Crystal record: Sr2Mg2Au2Si3Ge (C2)

This crystal was modelled from SrMgAuSi2 (I-4m2) by replacing 25% of the Si by Ge in an ordered pattern.

Method
We optimised the atoms and lattice with plane-wave r2SCAN, keeping the symmetry. For comparison we relaxed it with PBEsol and the machine-learned potential PET-OMat-S.

Computing times, on virtual CPUs of a shared AMD EPYC server
Method | k-points | One run
r2SCAN | 6×6×6 | 2.1 min on 1 CPU
PBEsol | 6×6×6 | 77 s on 1 CPU
r2SCAN+SOC | 6×6×6 | 2.2 min on 2 CPUs
HSE12+SOC | 6×6×6 | 5.7 min on 16 CPUs
PET-OMat-S | n/a | under 1 s on 1 CPU
One run is the wall time to compute the 10-atom cell from scratch, at fixed geometry with those k-points, plus any analysis of its bands, orbitals and charges, which differs between methods.

The density of states is a broadened average over interpolated bands, and can be 20% or more from the value at the Fermi level itself.

Structure
data_Sr2Mg2Au2Si3Ge
_symmetry_space_group_name_H-M 'C2'
_symmetry_Int_Tables_number 5
_cell_length_a 6.155
_cell_length_b 10.963
_cell_length_c 6.155
_cell_angle_alpha 90
_cell_angle_beta 90.7
_cell_angle_gamma 90
loop_
_atom_site_label
_atom_site_fract_x
_atom_site_fract_y
_atom_site_fract_z
Mg1 0.247 0.2506 0.2515
Ge1 0 0.3934 0
Si1 0 0.8925 0.5
Si2 0 0.1084 0.5
Si3 0 0.6141 0
Sr1 0 0.9994 0
Sr2 0 0.4993 0.5
Au1 0.2618 0.2459 0.7377

Stability
At 0 K, r2SCAN finds no imaginary vibration at the zone centre.

Properties
Formation energy (eV/atom): r2SCAN gives −0.542, PBEsol gives −0.537, PET-OMat-S gives −0.496
Volume per atom (Å³): r2SCAN gives 20.76, PBEsol gives 20.27, PET-OMat-S gives 21.12
Bulk modulus (GPa): PBEsol gives 72, PET-OMat-S gives 65
Density of states within 0.4 eV of E_F (states/eV per atom): r2SCAN gives 0.22, PBEsol gives 0.24
Shear modulus (GPa): PBEsol gives 47, PET-OMat-S gives 42
Debye temperature from elasticity (K): PBEsol gives 328, PET-OMat-S gives 314

It has no band gap in r2SCAN. It has none in HSE12+SOC either.